Relaxed structures: AlGa3O6

In AlGa3O6, every Ga atom was replaced by Sc, In or Gd. Each began in the structure of AlGa3O6, and the atoms and the lattice relaxed within its symmetry.

Sc3AlO6 (Cm), unstable to distortion according to a learned potential, relaxed in PBEsol (VASP):
{"group": "Cm", "cell": {"a": 11.328, "b": 3.074, "c": 6.675, "beta": 105.6}, "sites": [["Al", "2a", 0.3479, 0, 0.6581], ["O", "2a", 0.0134, 0.5, 0.788], ["O", "2a", 0.1682, 0, 0.5389], ["O", "2a", 0.2107, 0, 0.1475], ["O", "2a", 0.2927, 0.5, 0.847], ["O", "2a", 0.3483, 0.5, 0.4875], ["O", "2a", 0.4742, 0, 0.2065], ["Sc", "2a", 0.1308, 0, 0.8227], ["Sc", "2a", 0.1512, 0.5, 0.3352], ["Sc", "2a", 0.3625, 0.5, 0.1686]]}

AlIn3O6 (Cm), held on the lattice of AlGa3O6, relaxed in PBEsol (VASP):
{"group": "Cm", "cell": {"a": 12.148, "b": 3.006, "c": 5.775, "beta": 103.97}, "sites": [["Al", "2a", 0.3328, 0, 0.6869], ["In", "2a", 0.065, 0, 0.7199], ["In", "2a", 0.1679, 0.5, 0.2725], ["In", "2a", 0.4099, 0.5, 0.1745], ["O", "2a", 0.0099, 0.5, 0.3612], ["O", "2a", 0.1849, 0, 0.5371], ["O", "2a", 0.1855, 0, 0.0504], ["O", "2a", 0.309, 0.5, 0.8576], ["O", "2a", 0.3517, 0.5, 0.4814], ["O", "2a", 0.4834, 0, 0.8584]]}
